Relaxed structures: ZrTa5C6

In ZrTa5C6, every Zr atom was replaced by Ti, V, Nb or Hf. Each began in the structure of ZrTa5C6, and the atoms and the lattice relaxed within its symmetry.

TiTa5C6 (P-3m1), relaxed in r2SCAN:
{"group": "P-3m1", "cell": {"a": 3.143, "c": 15.369}, "sites": [["C", "2c", 0, 0, 0.248], ["C", "2d", "1/3", "2/3", 0.416], ["C", "2d", "1/3", "2/3", 0.9187], ["Ta", "1b", 0, 0, 0.5], ["Ta", "2d", "1/3", "2/3", 0.1633], ["Ta", "2d", "1/3", "2/3", 0.668], ["Ti", "1a", 0, 0, 0]]}

VTa5C6 (P-3m1), relaxed in r2SCAN:
{"group": "P-3m1", "cell": {"a": 3.13, "c": 15.24}, "sites": [["C", "2c", 0, 0, 0.2444], ["C", "2d", "1/3", "2/3", 0.4151], ["C", "2d", "1/3", "2/3", 0.9235], ["Ta", "1b", 0, 0, 0.5], ["Ta", "2d", "1/3", "2/3", 0.1585], ["Ta", "2d", "1/3", "2/3", 0.6694], ["V", "1a", 0, 0, 0]]}

VTa5C6 (P-3m1), relaxed in PBEsol:
{"group": "P-3m1", "cell": {"a": 3.113, "c": 15.156}, "sites": [["C", "2c", 0, 0, 0.2442], ["C", "2d", "1/3", "2/3", 0.415], ["C", "2d", "1/3", "2/3", 0.9245], ["Ta", "1b", 0, 0, 0.5], ["Ta", "2d", "1/3", "2/3", 0.1584], ["Ta", "2d", "1/3", "2/3", 0.6697], ["V", "1a", 0, 0, 0]]}

VTa5C6 (P-3m1), held on the lattice of ZrTa5C6, relaxed in r2SCAN:
{"group": "P-3m1", "cell": {"a": 3.181, "c": 15.595}, "sites": [["C", "2c", 0, 0, 0.245], ["C", "2d", "1/3", "2/3", 0.4153], ["C", "2d", "1/3", "2/3", 0.9222], ["Ta", "1b", 0, 0, 0.5], ["Ta", "2d", "1/3", "2/3", 0.1589], ["Ta", "2d", "1/3", "2/3", 0.669], ["V", "1a", 0, 0, 0]]}

VTa5C6 (P-3m1), held on the lattice of ZrTa5C6, relaxed in PBEsol:
{"group": "P-3m1", "cell": {"a": 3.163, "c": 15.507}, "sites": [["C", "2c", 0, 0, 0.2447], ["C", "2d", "1/3", "2/3", 0.4152], ["C", "2d", "1/3", "2/3", 0.9233], ["Ta", "1b", 0, 0, 0.5], ["Ta", "2d", "1/3", "2/3", 0.1589], ["Ta", "2d", "1/3", "2/3", 0.6693], ["V", "1a", 0, 0, 0]]}
